Relaxed structures: TaMoS4

In TaMoS4, a fraction x of the Mo atoms was replaced by W. Every composition used one cell of 12 atoms with 2 of these sites, and the atoms and the lattice relaxed.

TaMoS4 (Pmma), relaxed in rVV10 (our DFT code):
{"group": "Pmma", "cell": {"a": 12.285, "b": 3.299, "c": 5.723}, "sites": [["Mo", "2f", 0.25, 0.5, 0.1653], ["S", "4i", 0.1235, 0, 0.3292], ["S", "4j", 0.1217, 0.5, 0.836], ["Ta", "2e", 0.25, 0, 0.6686]]}

TaMoS4 (Pmma), relaxed in optPBE-vdW (VASP):
{"group": "Pmma", "cell": {"a": 12.531, "b": 3.289, "c": 5.704}, "sites": [["Mo", "2f", 0.25, 0.5, 0.1652], ["S", "4i", 0.1264, 0, 0.329], ["S", "4j", 0.1246, 0.5, 0.8362], ["Ta", "2e", 0.25, 0, 0.669]]}

TaMoS4 (Pmma), relaxed in LDA (GPAW):
{"group": "Pmma", "cell": {"a": 11.819, "b": 3.201, "c": 5.552}, "sites": [["Mo", "2f", 0.25, 0.5, 0.1652], ["S", "4i", 0.1203, 0, 0.3275], ["S", "4j", 0.1186, 0.5, 0.8365], ["Ta", "2e", 0.25, 0, 0.6666]]}

TaMoS4 (Pmma), relaxed in r2SCAN+rVV10 (our DFT code):
{"group": "Pmma", "cell": {"a": 12.273, "b": 3.26, "c": 5.655}, "sites": [["Mo", "2f", 0.25, 0.5, 0.1648], ["S", "4i", 0.1255, 0, 0.3294], ["S", "4j", 0.1233, 0.5, 0.8362], ["Ta", "2e", 0.25, 0, 0.6702]]}

TaMoS4 (Pmma), relaxed in HSE06+D3(BJ) (our DFT code):
{"group": "Pmma", "cell": {"a": 11.77, "b": 3.206, "c": 5.565}, "sites": [["Mo", "2f", 0.25, 0.5, 0.1663], ["S", "4i", 0.1209, 0, 0.3305], ["S", "4j", 0.1177, 0.5, 0.8394], ["Ta", "2e", 0.25, 0, 0.6741]]}

Ta2MoWS8 (Pmm2), relaxed in r2SCAN+D3(BJ) (our DFT code):
{"group": "Pmm2", "cell": {"a": 3.254, "b": 12.221, "c": 5.646}, "sites": [["Mo", "1d", 0.5, 0.5, 0.165], ["S", "2g", 0, 0.125, 0.6708], ["S", "2g", 0, 0.3751, 0.3297], ["S", "2h", 0.5, 0.1277, 0.1629], ["S", "2h", 0.5, 0.3728, 0.8365], ["Ta", "1a", 0, 0, 0.3282], ["Ta", "1b", 0, 0.5, 0.6705], ["W", "1c", 0.5, 0, 0.8365]]}

Ta2MoWS8 (Pmm2), relaxed in rVV10 (our DFT code):
{"group": "Pmm2", "cell": {"a": 3.296, "b": 12.302, "c": 5.72}, "sites": [["Mo", "1d", 0.5, 0.5, 0.1662], ["S", "2g", 0, 0.1264, 0.6703], ["S", "2g", 0, 0.3736, 0.3301], ["S", "2h", 0.5, 0.1287, 0.1626], ["S", "2h", 0.5, 0.3719, 0.8369], ["Ta", "1a", 0, 0, 0.329], ["Ta", "1b", 0, 0.5, 0.6695], ["W", "1c", 0.5, 0, 0.8354]]}

Ta2MoWS8 (Pmm2), relaxed in optPBE-vdW (VASP):
{"group": "Pmm2", "cell": {"a": 3.286, "b": 12.553, "c": 5.703}, "sites": [["Mo", "1d", 0.5, 0.5, 0.1672], ["S", "2g", 0, 0.1235, 0.6692], ["S", "2g", 0, 0.3766, 0.3312], ["S", "2h", 0.5, 0.1258, 0.1612], ["S", "2h", 0.5, 0.3748, 0.8384], ["Ta", "1a", 0, 0, 0.3276], ["Ta", "1b", 0, 0.5, 0.671], ["W", "1c", 0.5, 0, 0.8343]]}

Ta2MoWS8 (Pmm2), relaxed in LDA (GPAW):
{"group": "Pmm2", "cell": {"a": 3.2, "b": 11.873, "c": 5.552}, "sites": [["Mo", "1d", 0.5, 0.5, 0.1645], ["S", "2g", 0, 0.1293, 0.6731], ["S", "2g", 0, 0.3709, 0.3269], ["S", "2h", 0.5, 0.1314, 0.1641], ["S", "2h", 0.5, 0.3692, 0.8358], ["Ta", "1a", 0, 0, 0.3326], ["Ta", "1b", 0, 0.5, 0.6661], ["W", "1c", 0.5, 0, 0.8369]]}

Ta2MoWS8 (Pmm2), relaxed in r2SCAN+rVV10 (our DFT code):
{"group": "Pmm2", "cell": {"a": 3.257, "b": 12.289, "c": 5.651}, "sites": [["Mo", "1d", 0.5, 0.5, 0.1656], ["S", "2g", 0, 0.1244, 0.6703], ["S", "2g", 0, 0.3755, 0.3302], ["S", "2h", 0.5, 0.1271, 0.1623], ["S", "2h", 0.5, 0.3734, 0.837], ["Ta", "1a", 0, 0, 0.3277], ["Ta", "1b", 0, 0.5, 0.6709], ["W", "1c", 0.5, 0, 0.836]]}

Ta2MoWS8 (Pmm2), relaxed in HSE06+D3(BJ) (our DFT code):
{"group": "Pmm2", "cell": {"a": 3.205, "b": 11.775, "c": 5.566}, "sites": [["Mo", "1d", 0.5, 0.5, 0.1673], ["S", "2g", 0, 0.1295, 0.6679], ["S", "2g", 0, 0.3709, 0.3314], ["S", "2h", 0.5, 0.133, 0.1599], ["S", "2h", 0.5, 0.3679, 0.8405], ["Ta", "1a", 0, 0, 0.3241], ["Ta", "1b", 0, 0.5, 0.6747], ["W", "1c", 0.5, 0, 0.8343]]}

TaWS4 (Pmma), relaxed in r2SCAN+D3(BJ) (our DFT code):
{"group": "Pmma", "cell": {"a": 12.238, "b": 3.25, "c": 5.643}, "sites": [["S", "4i", 0.1251, 0, 0.3299], ["S", "4j", 0.1225, 0.5, 0.8379], ["Ta", "2e", 0.25, 0, 0.6724], ["W", "2f", 0.25, 0.5, 0.1643]]}

TaWS4 (Pmma), relaxed in rVV10 (our DFT code):
{"group": "Pmma", "cell": {"a": 12.318, "b": 3.293, "c": 5.717}, "sites": [["S", "4i", 0.1237, 0, 0.3301], ["S", "4j", 0.1215, 0.5, 0.8379], ["Ta", "2e", 0.25, 0, 0.6714], ["W", "2f", 0.25, 0.5, 0.1651]]}

TaWS4 (Pmma), relaxed in optPBE-vdW (VASP):
{"group": "Pmma", "cell": {"a": 12.573, "b": 3.284, "c": 5.701}, "sites": [["S", "4i", 0.1266, 0, 0.3304], ["S", "4j", 0.1244, 0.5, 0.8386], ["Ta", "2e", 0.25, 0, 0.672], ["W", "2f", 0.25, 0.5, 0.1655]]}

TaWS4 (Pmma), relaxed in LDA (GPAW):
{"group": "Pmma", "cell": {"a": 11.91, "b": 3.199, "c": 5.553}, "sites": [["S", "4i", 0.1211, 0, 0.3287], ["S", "4j", 0.119, 0.5, 0.8377], ["Ta", "2e", 0.25, 0, 0.6693], ["W", "2f", 0.25, 0.5, 0.1648]]}

TaWS4 (Pmma), relaxed in r2SCAN+rVV10 (our DFT code):
{"group": "Pmma", "cell": {"a": 12.303, "b": 3.253, "c": 5.648}, "sites": [["S", "4i", 0.1256, 0, 0.3301], ["S", "4j", 0.123, 0.5, 0.8381], ["Ta", "2e", 0.25, 0, 0.6725], ["W", "2f", 0.25, 0.5, 0.1645]]}

TaWS4 (Pmma), relaxed in HSE06+D3(BJ) (our DFT code):
{"group": "Pmma", "cell": {"a": 11.781, "b": 3.204, "c": 5.567}, "sites": [["S", "4i", 0.1205, 0, 0.3319], ["S", "4j", 0.1172, 0.5, 0.8401], ["Ta", "2e", 0.25, 0, 0.6755], ["W", "2f", 0.25, 0.5, 0.1659]]}
